Orthorhombic Zr3RuO from first principles

The starting structure is a calculated one from the Open Quantum Materials Database.

PBEsol: plane-wave DFT, gave the structure
HSE06: hybrid DFT, at the PBEsol geometry
r2SCAN: meta-GGA DFT, relaxed for itself
HSE12: hybrid DFT, at the PBEsol geometry

Computing times, on virtual CPUs of a shared AMD EPYC server
Method | k-points | One run
PBEsol | 10×10×4 | 68 s on 1 CPU
r2SCAN | 10×10×4 | 69 s on 1 CPU
HSE06 | 10×10×4 | 50 s on 12 CPUs
HSE12 | 10×10×4 | 52 s on 12 CPUs
PBEsol+DMFT (w2dynamics) | 12×12×4 | not given
One run is the wall time to compute the 10-atom cell from scratch, at fixed geometry with those k-points, plus any analysis of its bands, orbitals and charges, which differs between methods. DMFT's k-points and times are for primitive cells, which can have fewer atoms, and one run covers its bands and all the iterations of its loop.

HSE06 tends to make a metal's bands too wide and its moments too large, so a GGA is often nearer to measurement. HSE12 tends to make a metal's bands too wide and its moments too large, so a GGA is often nearer to measurement. HSE12 is a refit of the screened hybrid HSE06, with more exact exchange. The density of states is a broadened average over interpolated bands, and can be 20% or more from the value at the Fermi level itself.

{"space_group": "Cmcm (No. 63)", "abc_angstrom": [3.268, 11.277, 8.848], "angles": [90, 90, 90], "sites": [["O", "4a", 0, 0, 0], ["Zr", "4c", 0, 0.0561, 0.75], ["Zr", "8f", 0, 0.6352, 0.0569], ["Ru", "4c", 0, 0.2535, 0.25]]}

At 0 K, PBEsol finds no imaginary vibration at the zone centre.

Property | Method and value
Formation energy (eV/atom) | PBEsol gives −1.364, r2SCAN gives −1.438
Volume per atom (Å³) | PBEsol gives 16.30, r2SCAN gives 16.80
Bulk modulus (GPa) | PBEsol gives 173, r2SCAN gives 167
Density of states at E_F (states/eV per atom) | PBEsol gives 0.58, HSE06 gives 0.37, r2SCAN gives 0.51, HSE12 gives 0.32
Shear modulus (GPa) | PBEsol gives 75, r2SCAN gives 70
Debye temperature from elasticity (K) | PBEsol gives 403, r2SCAN gives 391
Highest phonon at Γ (cm⁻¹) | PBEsol gives 407, r2SCAN gives 390

It has no band gap in PBEsol, and the states at the Fermi level are mainly Zr d. It has none in HSE06 or HSE12 either. The machine-learned potential SevenNet-0 has no result, as it relaxes the parent to another structure. Dynamical mean-field theory (PBEsol+DMFT in w2dynamics; U = 4.8 eV and J = 0.62 eV on Ru d; a static U of 8 eV on O p) describes the paramagnet at 600 K. Such results depend on U and J, and some true Mott insulators stay metals. The paramagnet is a Fermi liquid. It has a mass enhancement of 1.0 and no large unscreened d moment.